Relaxed structures: GaB3N3P

In GaB3N3P at 2 GPa, every P atom was replaced by As or Sb. Each began in the structure of GaB3N3P, and the atoms and the lattice relaxed at 2 GPa within its symmetry.

GaB3N3As (Pmm2), at 2 GPa, relaxed in rev-vdW-DF2 (VASP):
{"group": "Pmm2", "cell": {"a": 2.848, "b": 6.342, "c": 5.143}, "sites": [["As", "1b", 0, 0.5, 0.1514], ["B", "1b", 0, 0.5, 0.7747], ["B", "1c", 0.5, 0, 0.6688], ["B", "1d", 0.5, 0.5, 0.3799], ["Ga", "1a", 0, 0, 0.1716], ["N", "1a", 0, 0, 0.8042], ["N", "1c", 0.5, 0, 0.3918], ["N", "1d", 0.5, 0.5, 0.6575]]}

GaB3N3Sb (Pmm2), at 2 GPa, relaxed in rev-vdW-DF2 (VASP):
{"group": "Pmm2", "cell": {"a": 2.856, "b": 6.387, "c": 5.409}, "sites": [["B", "1b", 0, 0.5, 0.8999], ["B", "1c", 0.5, 0, 0.5277], ["B", "1d", 0.5, 0.5, 0.5432], ["Ga", "1a", 0, 0, 0.033], ["N", "1a", 0, 0, 0.6651], ["N", "1c", 0.5, 0, 0.2561], ["N", "1d", 0.5, 0.5, 0.7977], ["Sb", "1b", 0, 0.5, 0.2773]]}
